Relaxed structures: Sc2InGa3N6

In Sc2InGa3N6, a fraction x of the Ga atoms was replaced by Al. Every composition used one cell of 12 atoms with 3 of these sites, and the atoms and the lattice relaxed.

Sc2InGa3N6 (Pm), relaxed in HSE06 (our DFT code):
{"group": "Pm", "cell": {"a": 5.362, "b": 3.108, "c": 7.582, "beta": 90.07}, "sites": [["Ga", "1a", 0.668, 0, 0.6695], ["Ga", "1a", 0.9968, 0, 0.0001], ["Ga", "1b", 0.5017, 0.5, 0.9929], ["In", "1a", 0.3343, 0, 0.3314], ["N", "1a", 0.3375, 0, 0.84], ["N", "1a", 0.6721, 0, 0.155], ["N", "1a", 0.993, 0, 0.5048], ["N", "1b", 0.1662, 0.5, 0.1474], ["N", "1b", 0.5124, 0.5, 0.5135], ["N", "1b", 0.8203, 0.5, 0.8375], ["Sc", "1b", 0.1661, 0.5, 0.6775], ["Sc", "1b", 0.8315, 0.5, 0.3305]]}

Sc2InGa3N6 (Pm), relaxed in r2SCAN (our DFT code):
{"group": "Pm", "cell": {"a": 5.374, "b": 3.116, "c": 7.601, "beta": 90.06}, "sites": [["Ga", "1a", 0.6681, 0, 0.6691], ["Ga", "1a", 0.9966, 0, 0.0003], ["Ga", "1b", 0.5017, 0.5, 0.9927], ["In", "1a", 0.3344, 0, 0.3315], ["N", "1a", 0.3378, 0, 0.8401], ["N", "1a", 0.6723, 0, 0.1545], ["N", "1a", 0.9929, 0, 0.5049], ["N", "1b", 0.1667, 0.5, 0.1468], ["N", "1b", 0.5128, 0.5, 0.5138], ["N", "1b", 0.8195, 0.5, 0.8376], ["Sc", "1b", 0.1657, 0.5, 0.6782], ["Sc", "1b", 0.8316, 0.5, 0.3304]]}

Sc2InGa3N6 (Pm), relaxed in SOGGA (VASP):
{"group": "Pm", "cell": {"a": 5.352, "b": 3.106, "c": 7.573, "beta": 90.08}, "sites": [["Ga", "1a", 0.668, 0, 0.6692], ["Ga", "1a", 0.9972, 0, 0.9995], ["Ga", "1b", 0.5012, 0.5, 0.9932], ["In", "1a", 0.3345, 0, 0.3322], ["N", "1a", 0.3364, 0, 0.8398], ["N", "1a", 0.6729, 0, 0.1547], ["N", "1a", 0.9928, 0, 0.5049], ["N", "1b", 0.1673, 0.5, 0.1463], ["N", "1b", 0.5135, 0.5, 0.5146], ["N", "1b", 0.8188, 0.5, 0.8377], ["Sc", "1b", 0.1654, 0.5, 0.678], ["Sc", "1b", 0.832, 0.5, 0.33]]}

Sc2InGa3N6 (Pm), relaxed in r2SCAN+D3(BJ)-ATM (our DFT code):
{"group": "Pm", "cell": {"a": 5.362, "b": 3.108, "c": 7.583, "beta": 90.07}, "sites": [["Ga", "1a", 0.668, 0, 0.6692], ["Ga", "1a", 0.9966, 0, 0], ["Ga", "1b", 0.5017, 0.5, 0.9929], ["In", "1a", 0.3343, 0, 0.3317], ["N", "1a", 0.338, 0, 0.8401], ["N", "1a", 0.6721, 0, 0.1544], ["N", "1a", 0.9927, 0, 0.505], ["N", "1b", 0.1666, 0.5, 0.1468], ["N", "1b", 0.5128, 0.5, 0.5139], ["N", "1b", 0.8198, 0.5, 0.8377], ["Sc", "1b", 0.1657, 0.5, 0.6782], ["Sc", "1b", 0.8317, 0.5, 0.3302]]}

Sc2InAlGa2N6 (Pm), relaxed in PBEsol (our DFT code):
{"group": "Pm", "cell": {"a": 5.321, "b": 3.086, "c": 7.566, "beta": 90.41}, "sites": [["Al", "1a", 0.9964, 0, 0.9991], ["Ga", "1a", 0.6722, 0, 0.6702], ["Ga", "1b", 0.5003, 0.5, 0.9928], ["In", "1a", 0.3342, 0, 0.329], ["N", "1a", 0.3274, 0, 0.8443], ["N", "1a", 0.6772, 0, 0.1523], ["N", "1a", 0.9937, 0, 0.5047], ["N", "1b", 0.1585, 0.5, 0.1438], ["N", "1b", 0.5143, 0.5, 0.5157], ["N", "1b", 0.8255, 0.5, 0.8419], ["Sc", "1b", 0.1681, 0.5, 0.6767], ["Sc", "1b", 0.8324, 0.5, 0.3295]]}

Sc2InAlGa2N6 (Pm), relaxed in r2SCAN (our DFT code):
{"group": "Pm", "cell": {"a": 5.336, "b": 3.092, "c": 7.583, "beta": 90.38}, "sites": [["Al", "1a", 0.9963, 0, 0.9996], ["Ga", "1a", 0.6726, 0, 0.6699], ["Ga", "1b", 0.5009, 0.5, 0.9923], ["In", "1a", 0.3341, 0, 0.3286], ["N", "1a", 0.3285, 0, 0.8452], ["N", "1a", 0.6764, 0, 0.1516], ["N", "1a", 0.9936, 0, 0.5048], ["N", "1b", 0.1582, 0.5, 0.1441], ["N", "1b", 0.5136, 0.5, 0.5152], ["N", "1b", 0.8254, 0.5, 0.8419], ["Sc", "1b", 0.1681, 0.5, 0.6773], ["Sc", "1b", 0.8323, 0.5, 0.3294]]}

Sc2InAlGa2N6 (Pm), relaxed in SOGGA (VASP):
{"group": "Pm", "cell": {"a": 5.314, "b": 3.083, "c": 7.558, "beta": 90.41}, "sites": [["Al", "1a", 0.9964, 0, 0.9989], ["Ga", "1a", 0.6717, 0, 0.6705], ["Ga", "1b", 0.5003, 0.5, 0.9929], ["In", "1a", 0.3342, 0, 0.329], ["N", "1a", 0.3281, 0, 0.8445], ["N", "1a", 0.6768, 0, 0.1519], ["N", "1a", 0.9935, 0, 0.5048], ["N", "1b", 0.1588, 0.5, 0.1435], ["N", "1b", 0.5144, 0.5, 0.5158], ["N", "1b", 0.8254, 0.5, 0.8421], ["Sc", "1b", 0.1679, 0.5, 0.6767], ["Sc", "1b", 0.8325, 0.5, 0.3294]]}

Sc2InAlGa2N6 (Pm), relaxed in r2SCAN+D3(BJ)-ATM (our DFT code):
{"group": "Pm", "cell": {"a": 5.323, "b": 3.084, "c": 7.565, "beta": 90.37}, "sites": [["Al", "1a", 0.9962, 0, 0.9995], ["Ga", "1a", 0.6722, 0, 0.6701], ["Ga", "1b", 0.5009, 0.5, 0.9925], ["In", "1a", 0.3341, 0, 0.3287], ["N", "1a", 0.3291, 0, 0.845], ["N", "1a", 0.6763, 0, 0.1515], ["N", "1a", 0.9935, 0, 0.5049], ["N", "1b", 0.1582, 0.5, 0.1439], ["N", "1b", 0.5136, 0.5, 0.5152], ["N", "1b", 0.8257, 0.5, 0.842], ["Sc", "1b", 0.168, 0.5, 0.6773], ["Sc", "1b", 0.8323, 0.5, 0.3294]]}

Sc2InAl2GaN6 (Pm), relaxed in PBEsol (our DFT code):
{"group": "Pm", "cell": {"a": 5.295, "b": 3.068, "c": 7.512, "beta": 90.17}, "sites": [["Al", "1a", 0.6693, 0, 0.6718], ["Al", "1a", 0.9955, 0, 0.9975], ["Ga", "1b", 0.5019, 0.5, 0.9925], ["In", "1a", 0.3329, 0, 0.3323], ["N", "1a", 0.3392, 0, 0.8384], ["N", "1a", 0.6761, 0, 0.152], ["N", "1a", 0.985, 0, 0.5084], ["N", "1b", 0.1588, 0.5, 0.1422], ["N", "1b", 0.5181, 0.5, 0.5206], ["N", "1b", 0.8254, 0.5, 0.837], ["Sc", "1b", 0.1675, 0.5, 0.6768], ["Sc", "1b", 0.8302, 0.5, 0.3306]]}

Sc2InAl2GaN6 (Pm), relaxed in r2SCAN (our DFT code):
{"group": "Pm", "cell": {"a": 5.312, "b": 3.072, "c": 7.529, "beta": 90.18}, "sites": [["Al", "1a", 0.6693, 0, 0.6716], ["Al", "1a", 0.9939, 0, 0.9985], ["Ga", "1b", 0.5021, 0.5, 0.9919], ["In", "1a", 0.3329, 0, 0.3315], ["N", "1a", 0.3416, 0, 0.8388], ["N", "1a", 0.6754, 0, 0.1514], ["N", "1a", 0.9854, 0, 0.5085], ["N", "1b", 0.1584, 0.5, 0.1422], ["N", "1b", 0.5176, 0.5, 0.5199], ["N", "1b", 0.8256, 0.5, 0.8373], ["Sc", "1b", 0.1676, 0.5, 0.6774], ["Sc", "1b", 0.8301, 0.5, 0.3309]]}

Sc2InAl2GaN6 (Pm), relaxed in SOGGA (VASP):
{"group": "Pm", "cell": {"a": 5.289, "b": 3.065, "c": 7.504, "beta": 90.17}, "sites": [["Al", "1a", 0.6689, 0, 0.6722], ["Al", "1a", 0.9955, 0, 0.9972], ["Ga", "1b", 0.5017, 0.5, 0.9927], ["In", "1a", 0.333, 0, 0.3324], ["N", "1a", 0.3397, 0, 0.8386], ["N", "1a", 0.6759, 0, 0.1516], ["N", "1a", 0.9849, 0, 0.5085], ["N", "1b", 0.1593, 0.5, 0.142], ["N", "1b", 0.5182, 0.5, 0.5206], ["N", "1b", 0.8252, 0.5, 0.8373], ["Sc", "1b", 0.1674, 0.5, 0.6767], ["Sc", "1b", 0.8304, 0.5, 0.3303]]}

Sc2InAl2GaN6 (Pm), relaxed in r2SCAN+D3(BJ)-ATM (our DFT code):
{"group": "Pm", "cell": {"a": 5.298, "b": 3.065, "c": 7.511, "beta": 90.17}, "sites": [["Al", "1a", 0.6693, 0, 0.6717], ["Al", "1a", 0.9942, 0, 0.9982], ["Ga", "1b", 0.502, 0.5, 0.9921], ["In", "1a", 0.3329, 0, 0.3317], ["N", "1a", 0.3413, 0, 0.8389], ["N", "1a", 0.6753, 0, 0.1513], ["N", "1a", 0.9853, 0, 0.5085], ["N", "1b", 0.1585, 0.5, 0.1422], ["N", "1b", 0.5177, 0.5, 0.5201], ["N", "1b", 0.8256, 0.5, 0.8373], ["Sc", "1b", 0.1676, 0.5, 0.6773], ["Sc", "1b", 0.8302, 0.5, 0.3307]]}

Sc2InAl3N6 (Pm), relaxed in PBEsol (our DFT code):
{"group": "Pm", "cell": {"a": 5.262, "b": 3.041, "c": 7.482, "beta": 90.14}, "sites": [["Al", "1a", 0.6675, 0, 0.674], ["Al", "1a", 0.9962, 0, 0.9971], ["Al", "1b", 0.5025, 0.5, 0.9929], ["In", "1a", 0.3333, 0, 0.3324], ["N", "1a", 0.3444, 0, 0.8426], ["N", "1a", 0.6709, 0, 0.1465], ["N", "1a", 0.9844, 0, 0.5083], ["N", "1b", 0.1646, 0.5, 0.1394], ["N", "1b", 0.518, 0.5, 0.5207], ["N", "1b", 0.821, 0.5, 0.8395], ["Sc", "1b", 0.1668, 0.5, 0.6779], ["Sc", "1b", 0.8304, 0.5, 0.3287]]}

Sc2InAl3N6 (Pm), relaxed in SOGGA (VASP):
{"group": "Pm", "cell": {"a": 5.256, "b": 3.038, "c": 7.474, "beta": 90.14}, "sites": [["Al", "1a", 0.6675, 0, 0.6742], ["Al", "1a", 0.9963, 0, 0.9968], ["Al", "1b", 0.5023, 0.5, 0.9931], ["In", "1a", 0.3335, 0, 0.3324], ["N", "1a", 0.3444, 0, 0.843], ["N", "1a", 0.6706, 0, 0.1462], ["N", "1a", 0.9843, 0, 0.5083], ["N", "1b", 0.1648, 0.5, 0.1393], ["N", "1b", 0.5181, 0.5, 0.5208], ["N", "1b", 0.8208, 0.5, 0.8396], ["Sc", "1b", 0.1668, 0.5, 0.6778], ["Sc", "1b", 0.8306, 0.5, 0.3284]]}

Sc2InAl3N6 (Pm), relaxed in r2SCAN+D3(BJ)-ATM (our DFT code):
{"group": "Pm", "cell": {"a": 5.262, "b": 3.038, "c": 7.48, "beta": 90.11}, "sites": [["Al", "1a", 0.6675, 0, 0.674], ["Al", "1a", 0.9954, 0, 0.9977], ["Al", "1b", 0.5029, 0.5, 0.9923], ["In", "1a", 0.3334, 0, 0.3317], ["N", "1a", 0.3459, 0, 0.8432], ["N", "1a", 0.6703, 0, 0.146], ["N", "1a", 0.9848, 0, 0.5084], ["N", "1b", 0.1642, 0.5, 0.1394], ["N", "1b", 0.5175, 0.5, 0.5203], ["N", "1b", 0.8209, 0.5, 0.8397], ["Sc", "1b", 0.1669, 0.5, 0.6784], ["Sc", "1b", 0.8303, 0.5, 0.3289]]}
